Monoclinic Sc3Zn4Al2 from first principles

The starting structure is a calculated one from the Alexandria database (agm003339683).

The geometry is from r2SCAN (our DFT code, 500 eV cutoff) under symmetry constraints. Single-point runs followed with the hybrid HSE06 (our DFT code). Values from PBEsol (our DFT code) and the machine-learned potential PET-OMAD-S follow a separate relaxation.

Computing times, on virtual CPUs of a shared AMD EPYC server
Method | k-points | One run
r2SCAN (our DFT code) | 9×9×5 | 97 s on 1 CPU
r2SCAN (VASP) | 9×9×5 | not given
PBEsol (our DFT code) | 9×9×5 | 74 s on 1 CPU
r2SCAN (our DFT code, second run) | 9×9×5 | 64 s on 1 CPU
HSE06 (our DFT code) | 9×9×5 | 2.9 min on 8 CPUs
PET-OMAD-S | n/a | under 1 s on 1 CPU
One run is the wall time to compute the 9-atom cell from scratch, at fixed geometry with those k-points, plus any analysis of its bands, orbitals and charges, which differs between methods.

HSE06 tends to make a metal's bands too wide and its moments too large, so a GGA is often nearer to measurement. The density of states is a broadened average over interpolated bands, and can be 20% or more from the value at the Fermi level itself.

The crystal is monoclinic (C2/m). Its primitive cell in POSCAR format:
Sc3Zn4Al2
1.0
4.9595 -2.1679 0.0268
4.9595 2.1679 0.0268
-3.6826 0 7.3298
Al Sc Zn
2 3 4
Direct
0.3877 0.3877 0.7222
0.6123 0.6123 0.2778
0 0 0
0.335 0.335 0.3282
0.665 0.665 0.6718
0.0728 0.0728 0.4089
0.9272 0.9272 0.5911
0.2924 0.2924 0.9618
0.7076 0.7076 0.0382

Property | r2SCAN | HSE06 | PBEsol | PET-OMAD-S
Formation energy (eV/atom) | −0.467 | n/a | −0.429 | −0.436
Volume per atom (Å³) | 17.56 | n/a | 17.17 | 17.16
Bulk modulus (GPa) | n/a | n/a | 87 | 81
Density of states at E_F (states/eV per atom) | 0.62 | 0.51 | 0.69 | n/a
Shear modulus (GPa) | n/a | n/a | 62 | 58
Debye temperature from elasticity (K) | n/a | n/a | 455 | 442
Highest phonon at Γ (cm⁻¹) | n/a | n/a | 327 | 324

It has no band gap in r2SCAN, and the states at the Fermi level are mainly Sc d. It has none in HSE06 either.

At 0 K, PBEsol finds no imaginary vibration at the zone centre.